Crystal record: FeYAsS (P4/nmm)

This crystal was modelled from FeBiAsS (P4/nmm; itself made from LaFeAsO by substitution) by replacing Bi by Y.

Structure relaxed by PBE in the program VASP. Relaxed separately: the machine-learned potential SevenNet-l3i5.

Computing times, on virtual CPUs of a shared server
Method | k-points | One run
PBE (VASP) | 8×8×4 | 3.9 min on 2 CPUs
SevenNet-l3i5 | n/a | under 1 s on 1 CPU
One run is the wall time to compute the 8-atom cell from scratch, at fixed geometry with those k-points, plus any analysis of its bands, orbitals and charges, which differs between methods.

The density of states is a broadened average over interpolated bands, and can be 20% or more from the value at the Fermi level itself. The formation energy's elemental references include the S8 molecule. Bulk FeYAsS was computed with parallel spins. At its relaxed geometry under PBE, one antiparallel start ends about 110 meV per magnetic atom higher, and no other order was tried.

Property | PBE | SevenNet-l3i5
Formation energy (eV/atom) | −0.914 | −0.648
Spin moment per atom (μB) | 0.47 | n/a
Volume per atom (Å³) | 19.77 | 18.31
Bulk modulus (GPa) | n/a | 78
Density of states at E_F (states/eV per atom) | 0.57 | n/a

It has no band gap in PBE, and the states at the Fermi level are mainly Fe d.

At 0 K, SevenNet-l3i5 finds it unstable, with imaginary vibration at the zone centre (down to 74i cm⁻¹).

The crystal is tetragonal (P4/nmm). Its primitive cell in fractional coordinates:
a, b, c = 4.449, 4.449, 7.99 Å; α, β, γ = 90°, 90°, 90°
S 0 0 0
S 0.5 0.5 0
Fe 0 0 0.5
Fe 0.5 0.5 0.5
As 0.5 0 0.6121
As 0 0.5 0.3879
Y 0.5 0 0.1826
Y 0 0.5 0.8174